Relaxed structures: SnGe4Si

Films of SnGe4Si with (11-20) faces were cut to different thicknesses. Hydrogen caps every broken bond. The in-plane lattice was held at the bulk's, and all atoms relaxed.

SnGe4Si (P3m1), relaxed in PBE (CP2K):
{"group": "P3m1", "cell": {"a": 4.151, "c": 10.203}, "sites": [["Ge", "1a", 0, 0, 0.9889], ["Ge", "1b", "1/3", "2/3", 0.4324], ["Ge", "1b", "1/3", "2/3", 0.6771], ["Ge", "1c", "2/3", "1/3", 0.0688], ["Si", "1a", 0, 0, 0.7503], ["Sn", "1c", "2/3", "1/3", 0.3324]]}

The (11-20) surface of SnGe4Si (P3m1), 4.1 Å film, hydrogen-capped, relaxed in PBEsol (GPAW):
24
Lattice="10.0433 0 0 0 7.0843 0 0 0 17.8329" pbc="T T F"
H 6.16 4.99 6.428
H 6.188 2.065 6.649
H 9.881 6.515 6.642
H 2.734 0.582 6.668
H 9.624 2.816 6.711
H 2.997 4.174 6.751
Sn 6.687 5.879 7.811
Ge 5.728 1.214 7.878
Ge 9.301 5.846 7.931
Ge 3.29 1.239 7.974
Si 2.491 3.505 8.004
Ge 0.098 3.55 7.991
Ge 0.098 0.008 9.842
Si 2.491 7.047 9.829
Ge 9.301 2.303 9.902
Ge 3.29 4.781 9.859
Sn 6.687 2.337 10.022
Ge 5.728 4.756 9.955
H 2.997 0.632 11.082
H 9.624 6.358 11.122
H 9.881 2.973 11.191
H 2.734 4.124 11.165
H 6.188 5.607 11.183
H 6.16 1.448 11.405

The (11-20) surface of SnGe4Si (P3m1), 4.1 Å film, hydrogen-capped, relaxed in PBE (CP2K):
24
Lattice="10.2032 0 0 0 7.1905 0 0 0 17.8329" pbc="T T F"
H 6.273 5.099 6.378
H 10.038 6.579 6.636
H 2.8 0.62 6.677
H 6.254 2.093 6.669
H 9.804 2.874 6.713
H 3.018 4.195 6.748
Sn 6.798 5.978 7.777
Ge 5.81 1.239 7.888
Ge 9.456 5.925 7.92
Ge 3.34 1.261 7.984
Si 2.521 3.544 8.005
Ge 0.107 3.6 7.989
Ge 0.107 0.005 9.844
Ge 3.34 4.857 9.849
Si 2.521 7.14 9.828
Ge 9.456 2.33 9.913
Ge 5.81 4.835 9.945
Sn 6.798 2.383 10.056
H 3.018 0.6 11.085
H 9.804 6.47 11.12
H 10.038 2.984 11.196
H 2.8 4.216 11.156
H 6.254 5.688 11.164
H 6.273 1.504 11.455

The (11-20) surface of SnGe4Si (P3m1), 6.1 Å film, hydrogen-capped, relaxed in PBEsol (GPAW):
30
Lattice="10.0433 0 0 0 7.0843 0 0 0 19.8779" pbc="T T F"
H 6.236 4.941 6.407
H 6.091 2.054 6.558
H 2.635 0.565 6.741
H 9.645 2.856 6.7
H 9.934 6.558 6.704
H 3.033 4.151 6.779
Ge 5.694 1.194 7.803
Sn 6.71 5.886 7.776
Ge 3.258 1.216 8.023
Si 2.507 3.511 8.041
Ge 0.112 3.562 8.002
Ge 9.327 5.871 7.974
Ge 0.088 0.007 9.939
Sn 6.665 2.335 9.939
Ge 9.3 2.338 9.939
Ge 3.299 4.755 9.939
Ge 5.76 4.777 9.939
Si 2.503 7.061 9.939
Si 2.507 3.511 11.837
Ge 3.258 1.216 11.855
Ge 0.112 3.562 11.876
Ge 9.327 5.871 11.904
Ge 5.694 1.194 12.074
Sn 6.71 5.886 12.102
H 2.635 0.565 13.137
H 3.033 4.151 13.099
H 9.645 2.856 13.178
H 9.934 6.558 13.174
H 6.091 2.054 13.32
H 6.236 4.941 13.47

The (11-20) surface of SnGe4Si (P3m1), 6.1 Å film, hydrogen-capped, relaxed in PBE (CP2K):
30
Lattice="10.2032 0 0 0 7.1905 0 0 0 19.8779" pbc="T T F"
H 6.343 5.032 6.36
H 6.154 2.065 6.536
H 2.691 0.601 6.734
H 9.832 2.914 6.684
H 10.084 6.635 6.686
H 3.069 4.187 6.771
Sn 6.815 5.98 7.737
Ge 5.773 1.216 7.781
Ge 9.481 5.954 7.949
Ge 3.305 1.239 8.013
Ge 0.126 3.616 7.979
Si 2.543 3.558 8.029
Ge 0.097 0.003 9.939
Sn 6.776 2.379 9.939
Ge 9.459 2.373 9.939
Ge 3.347 4.824 9.939
Ge 5.847 4.853 9.939
Si 2.538 7.163 9.939
Si 2.543 3.558 11.849
Ge 3.305 1.239 11.865
Ge 0.126 3.616 11.899
Ge 9.481 5.954 11.929
Ge 5.773 1.216 12.097
Sn 6.815 5.98 12.141
H 2.691 0.601 13.144
H 3.069 4.187 13.107
H 9.832 2.914 13.194
H 10.084 6.635 13.192
H 6.154 2.065 13.341
H 6.343 5.032 13.518

The (11-20) surface of SnGe4Si (P3m1), 8.2 Å film, hydrogen-capped, relaxed in PBEsol (GPAW):
36
Lattice="10.0433 0 0 0 7.0843 0 0 0 21.923" pbc="T T F"
H 6.293 4.95 6.341
H 6.04 2.054 6.513
H 9.633 2.856 6.723
H 9.955 6.563 6.726
H 2.599 0.556 6.787
H 3.059 4.151 6.823
Sn 6.713 5.888 7.733
Ge 5.684 1.189 7.768
Ge 0.114 3.567 8.016
Ge 9.332 5.879 7.991
Ge 3.253 1.208 8.054
Si 2.503 3.505 8.07
Sn 6.68 2.341 9.889
Ge 5.742 4.761 9.881
Ge 0.091 0.005 9.971
Ge 9.314 2.347 9.963
Ge 3.282 4.74 9.982
Si 2.512 7.067 9.989
Ge 3.282 1.198 11.941
Si 2.512 3.525 11.934
Ge 5.742 1.219 12.042
Ge 0.091 3.547 11.952
Sn 6.68 5.883 12.034
Ge 9.314 5.89 11.96
Ge 0.114 0.025 13.907
Ge 9.332 2.337 13.932
Ge 3.253 4.75 13.869
Si 2.503 7.047 13.853
Sn 6.713 2.346 14.19
Ge 5.684 4.731 14.155
H 3.059 0.609 15.1
H 2.599 4.098 15.136
H 9.955 3.021 15.197
H 9.633 6.398 15.2
H 6.04 5.596 15.41
H 6.293 1.408 15.582

The (11-20) surface of SnGe4Si (P3m1), 8.2 Å film, hydrogen-capped, relaxed in PBE (CP2K):
36
Lattice="10.2032 0 0 0 7.1905 0 0 0 21.923" pbc="T T F"
H 6.4 5.045 6.27
H 6.107 2.065 6.481
H 9.823 2.912 6.693
H 10.105 6.638 6.69
H 2.654 0.593 6.768
H 3.092 4.19 6.805
Ge 5.763 1.209 7.732
Sn 6.817 5.98 7.675
Ge 9.485 5.962 7.949
Ge 3.301 1.234 8.031
Ge 0.128 3.622 7.981
Si 2.538 3.553 8.048
Sn 6.787 2.382 9.878
Ge 9.47 2.382 9.948
Ge 5.828 4.835 9.86
Ge 0.102 0.001 9.954
Ge 3.328 4.809 9.97
Si 2.549 7.172 9.976
Si 2.549 3.577 11.947
Ge 3.328 1.214 11.953
Ge 0.102 3.597 11.969
Sn 6.787 5.977 12.045
Ge 9.47 5.977 11.975
Ge 5.828 1.239 12.063
Ge 0.128 0.027 13.942
Ge 3.301 4.829 13.892
Si 2.538 7.148 13.875
Ge 9.485 2.366 13.974
Sn 6.817 2.384 14.248
Ge 5.763 4.804 14.191
H 3.092 0.595 15.118
H 10.105 3.043 15.233
H 2.654 4.188 15.155
H 9.823 6.507 15.23
H 6.107 5.661 15.442
H 6.4 1.45 15.653
